Computed properties of CaHfTiPt2 (I-4m2)

CaHfTiPt2 was built from CaScTiPt2 (I-4m2) by replacing Sc by Hf.

How was it computed?
The geometry is from r2SCAN (our DFT code, 500 eV cutoff) under symmetry constraints. Values from the hybrid HSE06 (our DFT code) follow a separate relaxation.

Computing times, on virtual CPUs of a shared Intel Xeon server
Method | k-points | One run
r2SCAN (our DFT code) | 9×9×9 | 3 min on 1 CPU
SCAN+rVV10 (VASP) | 9×9×9 | not given
r2SCAN+SOC (our DFT code) | 9×9×9 | 2.2 min on 12 CPUs
HSE06 (our DFT code) | 7×7×7 | 2.7 min on 4 CPUs
PBEsol+DMFT (w2dynamics) | 10×10×10 | not given
One run is the wall time to compute the 5-atom cell from scratch, at fixed geometry with those k-points, plus any analysis of its bands, orbitals and charges, which differs between methods. DMFT's k-points and times are for primitive cells, which can have fewer atoms, and one run covers its bands and all the iterations of its loop.

The plasma energy is the unscreened one, from the bands' slopes on the Fermi surface, which was sampled on a fine grid of its own, and not on the k-mesh. It is not the plasmon's energy, which is shifted by transitions between bands. Among metals that have been measured, Drude fits to optical data mostly come within 10% of such values for simple and noble metals. They are up to about 40% lower for transition metals and their compounds, and lower still for strongly correlated ones. The mean over directions is a root mean square. Spin-orbit coupling can matter with Hf and Pt: in tests on metals with 5d elements, it lowered the plasma energy by 5% typically and 17% at most. The resistivity is only the part that phonons cause in a perfect, ordered crystal, by the Boltzmann equation with harmonic phonons and no thermal expansion. In tests, half of 74 compounds measured 1.1 to 2 times r2SCAN's value, or 1.2 to 2.1 times PBEsol's, in part from their defects. A quarter measured more, carbides often several times as much, and a few about a third less than was computed. Spin-orbit coupling is left out, and can matter with Hf or Pt: in tests with Ta, W, Re, Ir and Pt, leaving it out put the resistivity 4 to 36% low. The mean over directions is the inverse of the mean conductivity, and is near a polycrystal's value. HSE06 tends to make a metal's bands too wide and its moments too large, so a GGA is often nearer to measurement.

Where are the atoms?
data_CaHfTiPt2
_symmetry_space_group_name_H-M 'I-4m2'
_symmetry_Int_Tables_number 119
_cell_length_a 4.475
_cell_length_b 4.475
_cell_length_c 10.697
_cell_angle_alpha 90
_cell_angle_beta 90
_cell_angle_gamma 90
loop_
_atom_site_label
_atom_site_fract_x
_atom_site_fract_y
_atom_site_fract_z
Ca1 0 0 0
Hf1 0 0.5 0.25
Ti1 0.5 0 0.25
Pt1 0 0 0.3771

What does the calculation predict?
Property | Method and value
Formation energy (eV/atom) | r2SCAN gives −0.906, HSE06 gives −0.896
Volume per atom (Å³) | r2SCAN gives 21.42, HSE06 gives 21.43
Resistivity from phonons at 300 K (mean over directions), in μΩ cm | r2SCAN gives 24.4
Drude plasma energy (mean over directions), in eV | r2SCAN gives 2.98

It has no band gap in r2SCAN. It has none in HSE06 either. Dynamical mean-field theory (PBEsol+DMFT in w2dynamics; U = 3.7 eV and J = 0.57 eV on Ti d) describes the paramagnet at 600 K. Such results depend on U and J. The paramagnet is a Fermi liquid. It has a mass enhancement of 1.1 and no large unscreened d moment.

What is known of its stability?
At 0 K, r2SCAN finds no imaginary vibration in a supercell of 135 atoms.